Ba2NiVO6 (P4/mmm)

This crystal was modelled from Ba2FeVO6 (P4/mmm; itself made from SrFeO3 by substitution) by replacing Fe by Ni.

VASP relaxed the cell in PBE, with PBE PAW potentials (O, V_sv, Ni, Ba_sv), a 520 eV cutoff, Gaussian smearing of 0.1 eV. That geometry also served for r2SCAN (VASP). A copy was also relaxed with the machine-learned potential CHGNet 0.3.0.

Computing times, on virtual CPUs of a shared server
Method | k-points | One run
PBE (VASP) | 9×9×4 | 2.2 min on 16 CPUs
r2SCAN (VASP) | 9×9×4 | 15 min on 8 CPUs
CHGNet 0.3.0 | n/a | under 1 s on 1 CPU
One run is the wall time to compute the 10-atom cell from scratch, at fixed geometry with those k-points, plus any analysis of its bands, orbitals and charges, which differs between methods.

A machine-learned potential finds that this structure, once disturbed, distorts and gains at least 34 meV per atom. PBE often misses the gap of magnetic compounds like this one. The density of states is a broadened average over interpolated bands, and can be 20% or more from the value at the Fermi level itself. The spins were started parallel, and another order may lie lower.

data_Ba2NiVO6
_symmetry_space_group_name_H-M 'P4/mmm'
_symmetry_Int_Tables_number 123
_cell_length_a 3.929
_cell_length_b 3.929
_cell_length_c 8.292
_cell_angle_alpha 90
_cell_angle_beta 90
_cell_angle_gamma 90
loop_
_atom_site_label
_atom_site_fract_x
_atom_site_fract_y
_atom_site_fract_z
O1 0.5 0.5 0.2774
O2 0 0.5 0
O3 0 0.5 0.5
V1 0.5 0.5 0.5
Ni1 0.5 0.5 0
Ba1 0 0 0.2398

Property | Method and value
Formation energy (eV/atom) | PBE gives −2.124
Spin moment per atom (μB) | PBE gives 0.15, r2SCAN gives 0.16
Volume per atom (Å³) | PBE gives 12.80, CHGNet 0.3.0 gives 13.03
Bulk modulus (GPa) | CHGNet 0.3.0 gives 119
Density of states at E_F (states/eV per atom) | PBE gives 0.53, r2SCAN gives 0.32

It has no band gap in PBE, and the states at the Fermi level are mainly Ni d and O p.

At 0 K, CHGNet 0.3.0 finds it unstable, with imaginary vibration at the zone centre (down to 265i cm⁻¹).